Relaxed structures: Mg5ZnO6

In Mg5ZnO6, one O atom in 24 (site 1 of 3) was replaced by H, N or P. All runs used one cell of 48 atoms, in which the atoms and the lattice relaxed.

Mg5ZnO6 (R32), relaxed in r2SCAN+rVV10:
{"group": "R32", "cell": {"a": 6.01, "c": 12.629}, "sites": [["Mg", "6c", 0, 0, 0.3345], ["Mg", "9e", 0, 0.3352, 0.5], ["O", "3b", 0, 0, 0.5], ["O", "6c", 0, 0, 0.1702], ["O", "9d", 0, 0.3339, 0], ["Zn", "3a", 0, 0, 0]]}

Mg5ZnO6 (R32), relaxed in HSEsol:
{"group": "R32", "cell": {"a": 5.989, "c": 12.555}, "sites": [["Mg", "6c", 0, 0, 0.3345], ["Mg", "9e", 0, 0.3352, 0.5], ["O", "3b", 0, 0, 0.5], ["O", "6c", 0, 0, 0.1702], ["O", "9d", 0, 0.3332, 0], ["Zn", "3a", 0, 0, 0]]}

H substituting for O (site 1 of 3) in Mg5ZnO6 (R32), 1 in 24, relaxed in r2SCAN:
{"group": "R32", "cell": {"a": 12.126, "c": 12.673}, "sites": [["H", "3b", 0, 0, 0.5], ["Mg", "6c", 0, 0, 0.3274], ["Mg", "9e", 0, 0.3336, 0.5], ["Mg", "9e", 0, 0.8214, 0.5], ["Mg", "18f", 0.0001, 0.8342, 0.1654], ["Mg", "18f", 0.0005, 0.4997, 0.6654], ["O", "6c", 0, 0, 0.1696], ["O", "9d", 0, 0.332, 0], ["O", "9d", 0, 0.8322, 0], ["O", "9e", 0, 0.5011, 0.5], ["O", "18f", 0.0016, 0.8373, 0.6623], ["O", "18f", 0.0026, 0.5009, 0.8309], ["Zn", "3a", 0, 0, 0], ["Zn", "9d", 0, 0.4984, 0]]}

H substituting for O (site 1 of 3) in Mg5ZnO6 (R32), 1 in 24, relaxed in PBEsol:
{"group": "R32", "cell": {"a": 12.145, "c": 12.703}, "sites": [["H", "3b", 0, 0, 0.5], ["Mg", "6c", 0, 0, 0.3278], ["Mg", "9e", 0, 0.3334, 0.5], ["Mg", "9e", 0, 0.8211, 0.5], ["Mg", "18f", 0.0003, 0.8344, 0.1655], ["Mg", "18f", 0.0005, 0.4997, 0.6652], ["O", "6c", 0, 0, 0.1699], ["O", "9d", 0, 0.3326, 0], ["O", "9d", 0, 0.8328, 0], ["O", "9e", 0, 0.5012, 0.5], ["O", "18f", 0.0011, 0.8366, 0.6623], ["O", "18f", 0.0026, 0.5008, 0.8306], ["Zn", "3a", 0, 0, 0], ["Zn", "9d", 0, 0.4984, 0]]}

H substituting for O (site 1 of 3) in Mg5ZnO6 (R32), 1 in 24, relaxed in r2SCAN+rVV10:
{"group": "R32", "cell": {"a": 12.098, "c": 12.648}, "sites": [["H", "3b", 0, 0, 0.5], ["Mg", "6c", 0, 0, 0.3274], ["Mg", "9e", 0, 0.3336, 0.5], ["Mg", "9e", 0, 0.8217, 0.5], ["Mg", "18f", 0.0001, 0.8342, 0.1655], ["Mg", "18f", 0.0005, 0.4997, 0.6654], ["O", "6c", 0, 0, 0.1695], ["O", "9d", 0, 0.332, 0], ["O", "9d", 0, 0.8322, 0], ["O", "9e", 0, 0.5011, 0.5], ["O", "18f", 0.0016, 0.8373, 0.6624], ["O", "18f", 0.0025, 0.5008, 0.8309], ["Zn", "3a", 0, 0, 0], ["Zn", "9d", 0, 0.4985, 0]]}

N substituting for O (site 1 of 3) in Mg5ZnO6 (R32), 1 in 24, spin-polarized, relaxed in r2SCAN:
{"group": "R32", "cell": {"a": 12.062, "c": 12.7}, "sites": [["Mg", "6c", 0, 0, 0.3296], ["Mg", "9e", 0, 0.3314, 0.5], ["Mg", "9e", 0, 0.8297, 0.5], ["Mg", "18f", 0.0001, 0.4996, 0.3345], ["Mg", "18f", 0.0003, 0.8337, 0.1657], ["N", "3b", 0, 0, 0.5], ["O", "6c", 0, 0, 0.169], ["O", "9d", 0, 0.3336, 0], ["O", "9d", 0, 0.8329, 0], ["O", "9e", 0, 0.4993, 0.5], ["O", "18f", 0.0003, 0.8335, 0.6677], ["O", "18f", 0.0017, 0.5012, 0.8295], ["Zn", "3a", 0, 0, 0], ["Zn", "9d", 0, 0.5, 0]]}

N substituting for O (site 1 of 3) in Mg5ZnO6 (R32), 1 in 24, spin-polarized, relaxed in PBEsol:
{"group": "R32", "cell": {"a": 12.084, "c": 12.723}, "sites": [["Mg", "6c", 0, 0, 0.3308], ["Mg", "9e", 0, 0.3311, 0.5], ["Mg", "9e", 0, 0.8301, 0.5], ["Mg", "18f", 0, 0.4995, 0.3346], ["Mg", "18f", 0.0004, 0.834, 0.1657], ["N", "3b", 0, 0, 0.5], ["O", "6c", 0, 0, 0.1696], ["O", "9d", 0, 0.3341, 0], ["O", "9d", 0, 0.8335, 0], ["O", "9e", 0, 0.4992, 0.5], ["O", "18f", 0.0002, 0.833, 0.3322], ["O", "18f", 0.0017, 0.5013, 0.8292], ["Zn", "3a", 0, 0, 0], ["Zn", "9d", 0, 0.5, 0]]}

N substituting for O (site 1 of 3) in Mg5ZnO6 (R32), 1 in 24, spin-polarized, relaxed in r2SCAN+rVV10:
{"group": "R32", "cell": {"a": 12.036, "c": 12.674}, "sites": [["Mg", "6c", 0, 0, 0.3297], ["Mg", "9e", 0, 0.3314, 0.5], ["Mg", "9e", 0, 0.8296, 0.5], ["Mg", "18f", 0.0001, 0.4996, 0.3345], ["Mg", "18f", 0.0002, 0.8337, 0.1657], ["N", "3b", 0, 0, 0.5], ["O", "6c", 0, 0, 0.169], ["O", "9d", 0, 0.3335, 0], ["O", "9d", 0, 0.8329, 0], ["O", "9e", 0, 0.4993, 0.5], ["O", "18f", 0.0004, 0.8336, 0.6677], ["O", "18f", 0.0017, 0.5013, 0.8295], ["Zn", "3a", 0, 0, 0], ["Zn", "9d", 0, 0.5, 0]]}

N substituting for O (site 1 of 3) in Mg5ZnO6 (R32), 1 in 24, spin-polarized, relaxed in HSEsol:
{"group": "R32", "cell": {"a": 11.992, "c": 12.606}, "sites": [["Mg", "6c", 0, 0, 0.3291], ["Mg", "9e", 0, 0.3314, 0.5], ["Mg", "9e", 0, 0.8294, 0.5], ["Mg", "18f", 0.0002, 0.4996, 0.3345], ["Mg", "18f", 0.0002, 0.8336, 0.1657], ["N", "3b", 0, 0, 0.5], ["O", "6c", 0, 0, 0.1687], ["O", "9d", 0, 0.3339, 0], ["O", "9d", 0, 0.8332, 0], ["O", "9e", 0, 0.4993, 0.5], ["O", "18f", 0, 0.8334, 0.3323], ["O", "18f", 0.0016, 0.5012, 0.8296], ["Zn", "3a", 0, 0, 0], ["Zn", "9d", 0, 0.5, 0]]}

P substituting for O (site 1 of 3) in Mg5ZnO6 (R32), 1 in 24, spin-polarized, relaxed in r2SCAN:
{"group": "R32", "cell": {"a": 12.144, "c": 12.957}, "sites": [["Mg", "6c", 0, 0, 0.3167], ["Mg", "9e", 0, 0.329, 0.5], ["Mg", "9e", 0, 0.8084, 0.5], ["Mg", "18f", 0, 0.4981, 0.3359], ["Mg", "18f", 0.002, 0.8346, 0.8369], ["O", "6c", 0, 0, 0.1651], ["O", "9d", 0, 0.3358, 0], ["O", "9d", 0, 0.8332, 0], ["O", "9e", 0, 0.4967, 0.5], ["O", "18f", 0.0002, 0.8294, 0.3267], ["O", "18f", 0.0074, 0.5041, 0.8263], ["P", "3b", 0, 0, 0.5], ["Zn", "3a", 0, 0, 0], ["Zn", "9d", 0, 0.4997, 0]]}

P substituting for O (site 1 of 3) in Mg5ZnO6 (R32), 1 in 24, spin-polarized, relaxed in PBEsol:
{"group": "R32", "cell": {"a": 12.162, "c": 12.982}, "sites": [["Mg", "6c", 0, 0, 0.3171], ["Mg", "9e", 0, 0.3285, 0.5], ["Mg", "9e", 0, 0.8083, 0.5], ["Mg", "18f", 0, 0.4981, 0.336], ["Mg", "18f", 0.0019, 0.8347, 0.8371], ["O", "6c", 0, 0, 0.1653], ["O", "9d", 0, 0.3364, 0], ["O", "9d", 0, 0.8337, 0], ["O", "9e", 0, 0.4967, 0.5], ["O", "18f", 0.0008, 0.8295, 0.3268], ["O", "18f", 0.0075, 0.5041, 0.8259], ["P", "3b", 0, 0, 0.5], ["Zn", "3a", 0, 0, 0], ["Zn", "9d", 0, 0.4997, 0]]}

P substituting for O (site 1 of 3) in Mg5ZnO6 (R32), 1 in 24, spin-polarized, relaxed in r2SCAN+rVV10:
{"group": "R32", "cell": {"a": 12.118, "c": 12.926}, "sites": [["Mg", "6c", 0, 0, 0.3168], ["Mg", "9e", 0, 0.329, 0.5], ["Mg", "9e", 0, 0.8083, 0.5], ["Mg", "18f", 0.0001, 0.4981, 0.6641], ["Mg", "18f", 0.0022, 0.8347, 0.8369], ["O", "6c", 0, 0, 0.165], ["O", "9d", 0, 0.3357, 0], ["O", "9d", 0, 0.8331, 0], ["O", "9e", 0, 0.4967, 0.5], ["O", "18f", 0.0001, 0.8294, 0.3268], ["O", "18f", 0.0076, 0.5041, 0.8265], ["P", "3b", 0, 0, 0.5], ["Zn", "3a", 0, 0, 0], ["Zn", "9d", 0, 0.4997, 0]]}

P substituting for O (site 1 of 3) in Mg5ZnO6 (R32), 1 in 24, spin-polarized, relaxed in HSEsol:
{"group": "R32", "cell": {"a": 12.072, "c": 12.855}, "sites": [["Mg", "6c", 0, 0, 0.3162], ["Mg", "9e", 0, 0.329, 0.5], ["Mg", "9e", 0, 0.8081, 0.5], ["Mg", "18f", 0.0001, 0.4982, 0.3358], ["Mg", "18f", 0.0021, 0.8346, 0.8369], ["O", "6c", 0, 0, 0.1646], ["O", "9d", 0, 0.336, 0], ["O", "9d", 0, 0.8333, 0], ["O", "9e", 0, 0.4968, 0.5], ["O", "18f", 0.0004, 0.8296, 0.3269], ["O", "18f", 0.0074, 0.5041, 0.8266], ["P", "3b", 0, 0, 0.5], ["Zn", "3a", 0, 0, 0], ["Zn", "9d", 0, 0.4997, 0]]}
